Relaxed structures: Zr2VAuN

In Zr2VAuN, every V atom was replaced by Ti, Nb or Ta. Each began in the structure of Zr2VAuN, and the atoms and the lattice relaxed within its symmetry.

Zr2VAuN (P4/mmm), relaxed in PBEsol (our DFT code):
{"group": "P4/mmm", "cell": {"a": 4.471, "c": 3.863}, "sites": [["Au", "1c", 0.5, 0.5, 0], ["N", "1b", 0, 0, 0.5], ["V", "1a", 0, 0, 0], ["Zr", "2e", 0, 0.5, 0.5]]}

Zr2VAuN (P4/mmm), relaxed in AM05 (VASP):
{"group": "P4/mmm", "cell": {"a": 4.465, "c": 3.869}, "sites": [["Au", "1c", 0.5, 0.5, 0], ["N", "1b", 0, 0, 0.5], ["V", "1a", 0, 0, 0], ["Zr", "2e", 0, 0.5, 0.5]]}

Zr2TiAuN (P4/mmm), spin-polarized, relaxed in AM05 (VASP):
{"group": "P4/mmm", "cell": {"a": 4.427, "c": 4.078}, "sites": [["Au", "1c", 0.5, 0.5, 0], ["N", "1b", 0, 0, 0.5], ["Ti", "1a", 0, 0, 0], ["Zr", "2e", 0, 0.5, 0.5]]}

Zr2TiAuN (P4/mmm), spin-polarized, relaxed in r2SCAN (GPAW):
{"group": "P4/mmm", "cell": {"a": 4.474, "c": 4.104}, "sites": [["Au", "1c", 0.5, 0.5, 0], ["N", "1b", 0, 0, 0.5], ["Ti", "1a", 0, 0, 0], ["Zr", "2e", 0, 0.5, 0.5]]}

Zr2NbAuN (P4/mmm), unstable to distortion according to a learned potential, relaxed in AM05 (VASP):
{"group": "P4/mmm", "cell": {"a": 4.452, "c": 4.15}, "sites": [["Au", "1c", 0.5, 0.5, 0], ["N", "1b", 0, 0, 0.5], ["Nb", "1a", 0, 0, 0], ["Zr", "2e", 0, 0.5, 0.5]]}

Zr2NbAuN (P4/mmm), unstable to distortion according to a learned potential, relaxed in r2SCAN (GPAW):
{"group": "P4/mmm", "cell": {"a": 4.508, "c": 4.136}, "sites": [["Au", "1c", 0.5, 0.5, 0], ["N", "1b", 0, 0, 0.5], ["Nb", "1a", 0, 0, 0], ["Zr", "2e", 0, 0.5, 0.5]]}

Zr2TaAuN (P4/mmm), unstable to distortion according to a learned potential, relaxed in AM05 (VASP):
{"group": "P4/mmm", "cell": {"a": 4.461, "c": 4.108}, "sites": [["Au", "1c", 0.5, 0.5, 0], ["N", "1b", 0, 0, 0.5], ["Ta", "1a", 0, 0, 0], ["Zr", "2e", 0, 0.5, 0.5]]}

Zr2TaAuN (P4/mmm), unstable to distortion according to a learned potential, relaxed in r2SCAN (GPAW):
{"group": "P4/mmm", "cell": {"a": 4.517, "c": 4.115}, "sites": [["Au", "1c", 0.5, 0.5, 0], ["N", "1b", 0, 0, 0.5], ["Ta", "1a", 0, 0, 0], ["Zr", "2e", 0, 0.5, 0.5]]}

Zr2TiAuN (P4/mmm), held on the lattice of Zr2VAuN, spin-polarized, relaxed in PBEsol (our DFT code):
{"group": "P4/mmm", "cell": {"a": 4.471, "c": 3.863}, "sites": [["Au", "1c", 0.5, 0.5, 0], ["N", "1b", 0, 0, 0.5], ["Ti", "1a", 0, 0, 0], ["Zr", "2e", 0, 0.5, 0.5]]}

Zr2TiAuN (P4/mmm), held on the lattice of Zr2VAuN, spin-polarized, relaxed in AM05 (VASP):
{"group": "P4/mmm", "cell": {"a": 4.465, "c": 3.869}, "sites": [["Au", "1c", 0.5, 0.5, 0], ["N", "1b", 0, 0, 0.5], ["Ti", "1a", 0, 0, 0], ["Zr", "2e", 0, 0.5, 0.5]]}

Zr2TiAuN (P4/mmm), held on the lattice of Zr2VAuN, spin-polarized, relaxed in r2SCAN (GPAW):
{"group": "P4/mmm", "cell": {"a": 4.518, "c": 3.886}, "sites": [["Au", "1c", 0.5, 0.5, 0], ["N", "1b", 0, 0, 0.5], ["Ti", "1a", 0, 0, 0], ["Zr", "2e", 0, 0.5, 0.5]]}
